Relaxed structures: Na2AgPO4

One point defect at a time was put into Na2AgPO4: P vacancy; Na-on-Ag antisite. The perfect cell has 32 atoms. Its lattice was held, and the atoms relaxed.

A neutral P vacancy in Na2AgPO4 (I-42m), 32-atom cell, spin-polarized, relaxed in r2SCAN (VASP) (doubtful: the result may have an error that comes from the set-up or the analysis):
31
Lattice="-4.8662 -4.8662 0 -4.8662 4.8662 0 0 -4.8662 -9.144" pbc="T T T"
P -7.305 -2.501 -9.045
O -6.513 -6.445 -8.391
O -8.364 -3.387 -8.36
O -3.293 -3.462 -8.181
O -6.439 -1.831 -7.962
Na -7.074 -4.721 -6.964
Na -4.986 -7.314 -6.906
Na -2.488 -5.033 -6.757
Na -4.773 -2.619 -6.796
O -4.545 -5.31 -5.853
O -3.975 -0.709 -5.818
O -4.333 0.627 -5.437
O -5.755 0.719 -5.32
O -6.051 -3.543 -4.988
P -5.09 -4.696 -4.561
Ag -2.726 -2.294 -4.39
Ag -5.66 -1.535 -4.141
O -5.859 -5.755 -3.727
O -3.954 -4.102 -3.666
O -5.051 -0.316 -2.569
Na -5.049 2.095 -2.576
Na -2.664 0.043 -2.439
Na -7.324 -0.156 -2.128
Na -4.676 -2.626 -1.828
O -8.342 -1.86 -1.007
O -6.462 -3.507 -0.905
O -6.444 1.509 -0.851
O -3.114 -1.435 -0.777
Ag -4.801 0.017 -0.346
P -2.498 2.274 -0.04
Ag -4.971 4.566 -0.006

A neutral P vacancy in Na2AgPO4 (I-42m), 32-atom cell, spin-polarized, relaxed in PBEsol (VASP) (doubtful: the result may have an error that comes from the set-up or the analysis):
31
Lattice="-4.8234 -4.8234 0 -4.8234 4.8234 0 0 -4.8234 -9.3573" pbc="T T T"
Ag -4.873 -0.28 -9.336
P -7.25 -2.484 -9.242
O -6.44 -6.427 -8.569
O -8.256 -3.392 -8.483
O -3.32 -3.462 -8.391
O -6.353 -1.769 -8.197
Na -6.872 -4.687 -7.163
Na -4.938 -7.267 -7.065
Na -4.714 -2.529 -6.96
Na -2.493 -4.992 -6.931
O -4.554 -5.267 -5.99
O -3.799 -0.677 -5.997
O -4.257 0.596 -5.587
O -5.653 0.606 -5.479
O -5.987 -3.431 -5.12
P -5.062 -4.627 -4.683
Ag -2.82 -2.177 -4.459
Ag -5.589 -1.524 -4.185
O -5.858 -5.668 -3.828
O -3.89 -4.07 -3.791
O -5.014 -0.288 -2.663
Na -5.027 2.117 -2.602
Na -2.665 0.026 -2.433
Na -7.273 -0.163 -2.205
Na -4.667 -2.634 -1.887
O -8.264 -1.834 -1.012
O -6.404 -3.531 -0.89
O -6.405 1.483 -0.868
O -3.167 -1.45 -0.762
Ag -4.813 -0.001 -0.383
P -2.487 2.226 -0.026

A neutral Na-on-Ag antisite in Na2AgPO4 (I-42m), 32-atom cell, relaxed in r2SCAN (VASP):
{"group": "I-4m2", "cell": {"a": 6.882, "c": 18.288}, "sites": [["Ag", "2b", 0, 0, 0.5], ["Ag", "2c", 0, 0.5, 0.25], ["Ag", "2d", 0, 0.5, 0.75], ["Na", "2a", 0, 0, 0], ["Na", "16j", 0.246, 0.2482, 0.6248], ["O", "8i", 0, 0.1812, 0.7018], ["O", "8i", 0, 0.1816, 0.1984], ["O", "8i", 0, 0.316, 0.9512], ["O", "8i", 0, 0.3185, 0.4503], ["P", "4e", 0, 0, 0.2482], ["P", "4f", 0, 0.5, 0.5006]]}

A neutral Na-on-Ag antisite in Na2AgPO4 (I-42m), 32-atom cell, relaxed in PBEsol (VASP):
{"group": "I-4m2", "cell": {"a": 6.821, "c": 18.715}, "sites": [["Ag", "2b", 0, 0, 0.5], ["Ag", "2c", 0, 0.5, 0.25], ["Ag", "2d", 0, 0.5, 0.75], ["Na", "2a", 0, 0, 0], ["Na", "16j", 0.246, 0.2477, 0.6249], ["O", "8i", 0, 0.1837, 0.7023], ["O", "8i", 0, 0.1842, 0.1991], ["O", "8i", 0, 0.3138, 0.951], ["O", "8i", 0, 0.3163, 0.4514], ["P", "4e", 0, 0, 0.2483], ["P", "4f", 0, 0.5, 0.5014]]}
